Tetragonal Mg5ZnSe from first principles

Mg5ZnSe was built from Ni5ZnSe (P4/mmm) by replacing Ni by Mg.

The DFT code relaxed the cell in r2SCAN, with the DFT code's soft PAW datasets, plane waves to 500 eV, Gaussian smearing of 0.1 eV. A copy was also relaxed with the hybrid HSE06, PBEsol and the machine-learned potential SevenNet-l3i5.

Computing times, on virtual CPUs of a shared AMD EPYC server
Method | k-points | One run
r2SCAN | 10×10×5 | 57 s on 1 CPU
PBEsol | 10×10×5 | 36 s on 1 CPU
r2SCAN+rVV10 | 10×10×5 | 33 s on 1 CPU
HSEsol | 8×8×4 | 54 s on 4 CPUs
HSE06 | 8×8×4 | 40 s on 6 CPUs
SevenNet-l3i5 | n/a | under 1 s on 1 CPU
One run is the wall time to compute the 7-atom cell from scratch, at fixed geometry with those k-points, plus any analysis of its bands, orbitals and charges, which differs between methods.

A machine-learned potential finds that this structure, once disturbed, distorts and gains at least 76 meV per atom. HSE06 tends to make a metal's bands too wide and its moments too large, so a GGA is often nearer to measurement. The density of states is a broadened average over interpolated bands, and can be 20% or more from the value at the Fermi level itself.

The crystal is tetragonal, P4/mmm (No. 123), with a = 4.372 Å, c = 8.027 Å. Its sites are Mg 1a (0, 0, 0), 4i (0, 1/2, 0.249); Zn 1c (1/2, 1/2, 0); Se 1b (0, 0, 1/2).

Formation energy (eV/atom): r2SCAN gives −0.169, HSE06 gives −0.166, PBEsol gives −0.158, SevenNet-l3i5 gives −0.235
Volume per atom (Å³): r2SCAN gives 21.91, HSE06 gives 22.33, PBEsol gives 21.68, SevenNet-l3i5 gives 21.39
Bulk modulus (GPa): PBEsol gives 40, SevenNet-l3i5 gives 46
Density of states at E_F (states/eV per atom): r2SCAN gives 0.34, HSE06 gives 0.35, PBEsol gives 0.40
Shear modulus (GPa): PBEsol gives 8, SevenNet-l3i5 gives 13
Debye temperature from elasticity (K): PBEsol gives 201, SevenNet-l3i5 gives 253
Highest phonon at Γ (cm⁻¹): HSE06 gives 266, PBEsol gives 270, SevenNet-l3i5 gives 274

It has no band gap in r2SCAN. It has none in HSEsol or HSE06 either.

At 0 K, PBEsol finds a vibration that is very soft or unstable.